Crystal record: CuAgB2Se4 (P-1)

This crystal was modelled from CuBSe2 (C2/m) by replacing 50% of the Cu by Ag in an ordered pattern.

The geometry is from r2SCAN (our DFT code, 500 eV cutoff) under symmetry constraints. Values from the hybrid HSE06 (our DFT code), PBEsol (our DFT code) and the machine-learned potential PET-OMat-S follow a separate relaxation.

Computing times, on virtual CPUs of a shared Intel Xeon server
Method | k-points | One run
r2SCAN (our DFT code) | 7×7×10 | 3.5 min on 4 CPUs
PBEsol (our DFT code) | 7×7×10 | 4.4 min on 2 CPUs
r2SCAN+SOC (our DFT code) | 7×7×10 | 4.6 min on 6 CPUs
HSE06 (our DFT code) | 6×6×8 | 3 min on 8 CPUs
PET-OMat-S | n/a | under 1 s on 1 CPU
PBEsol+DMFT (w2dynamics) | 8×6×6 | not given
One run is the wall time to compute the 8-atom cell from scratch, at fixed geometry with those k-points, plus any analysis of its bands, orbitals and charges, which differs between methods. DMFT's k-points and times are for primitive cells, which can have fewer atoms, and one run covers its bands and all the iterations of its loop.

HSE06 tends to make a metal's bands too wide and its moments too large, so a GGA is often nearer to measurement. The density of states is a broadened average over interpolated bands, and can be 20% or more from the value at the Fermi level itself.

data_CuAgB2Se4
_symmetry_space_group_name_H-M 'P-1'
_symmetry_Int_Tables_number 2
_cell_length_a 4.072
_cell_length_b 6.211
_cell_length_c 6.742
_cell_angle_alpha 70.4
_cell_angle_beta 82.35
_cell_angle_gamma 87
loop_
_atom_site_label
_atom_site_fract_x
_atom_site_fract_y
_atom_site_fract_z
B1 0.6683 0.0352 0.0414
Ag1 0 0 0.5
Cu1 0 0.5 0
Se1 0.0236 0.2367 0.8033
Se2 0.5998 0.2339 0.236

At 0 K, r2SCAN finds no imaginary vibration at the zone centre.

Property | r2SCAN | HSE06 | PBEsol | PET-OMat-S
Formation energy (eV/atom) | −0.130 | −0.120 | −0.068 | −0.074
Volume per atom (Å³) | 19.90 | 20.63 | 18.92 | 20.40
Bulk modulus (GPa) | n/a | n/a | 34 | 28
Density of states within 0.4 eV of E_F (states/eV per atom) | 0.19 | 0.08 | 0.23 | n/a
Shear modulus (GPa) | n/a | n/a | 20 | 16
Debye temperature from elasticity (K) | n/a | n/a | 233 | 214

It has no band gap in r2SCAN. It has none in HSE06 either. GAM in the program VASP disagrees on the volume per atom, giving 22.57 Å³. Dynamical mean-field theory (PBEsol+DMFT in w2dynamics; U = 9.4 eV and J = 0.98 eV on Cu d; a static U of 3 eV on Se p) describes the paramagnet at 600 K. Such results depend on U and J, and some true Mott insulators stay metals. The paramagnet is a Fermi liquid. It has a mass enhancement of 1.0 and no large unscreened d moment.